In5NP3As (Imm2)

The starting structure is that of InP (F-43m), with 1/5 of the P replaced by As and 1/5 of the P replaced by N in one ordered arrangement.

Method
Our DFT code relaxed the cell in r2SCAN, with our DFT code's soft PAW datasets, plane waves to 500 eV, Gaussian smearing of 0.02 eV. That geometry also served for the hybrid HSE06 (VASP). A copy was also relaxed with PBEsol (our DFT code).

Computing times, on virtual CPUs of a shared Intel Xeon (Granite Rapids) server
Method | k-points | One run
r2SCAN (our DFT code) | 7×7×7 | 91 s on 6 CPUs
r2SCAN (VASP) | 7×7×7 | not given
PBEsol (our DFT code) | 7×7×7 | 2.3 min on 2 CPUs
r2SCAN+D3(BJ) (our DFT code) | 7×7×7 | 65 s on 4 CPUs
HSE06 (VASP) | 4×4×4 | not given
One run is the wall time to compute the 10-atom cell from scratch, at fixed geometry with those k-points, plus any analysis of its bands, orbitals and charges, which differs between methods.

The formation energy's elemental references include orthorhombic P. The hardness isn't simulated, but is estimated as 0.151 times the shear modulus, by Teter's empirical rule. In tests on known covalent crystals, that was typically within 20% of the measured hardness, and at times 50% off. It leaves out the hardening of real samples by alloying, dopants and other defects.

Structure
The crystal is orthorhombic (Imm2). Its primitive cell in POSCAR format:
In5NP3As
1.0
0 -4.0928 0
-4.0929 0 0
2.0465 -2.0464 -14.2348
N P As In
1 3 1 5
Direct
0.0493 0.4507 0.9014
0.8557 0.6443 0.2885
0.6373 0.8627 0.7255
0.4614 0.0386 0.0772
0.2463 0.2537 0.5074
0.0139 0.9861 0.9722
0.4089 0.5911 0.1823
0.8027 0.1973 0.3945
0.1898 0.8102 0.6204
0.5847 0.4153 0.8306

Stability
At 0 K, PBEsol finds no imaginary vibration at the zone centre.

Properties
Band gap (eV): r2SCAN gives 0.20, HSE06 gives 0.52, PBEsol gives 0.00
Formation energy (eV/atom): r2SCAN gives −0.229, PBEsol gives −0.077
Volume per atom (Å³): r2SCAN gives 23.85, PBEsol gives 23.55
Bulk modulus (GPa): PBEsol gives 73
Vickers hardness estimate (GPa): PBEsol gives 4.8

The r2SCAN gap is so narrow that the bands may be crossed or inverted.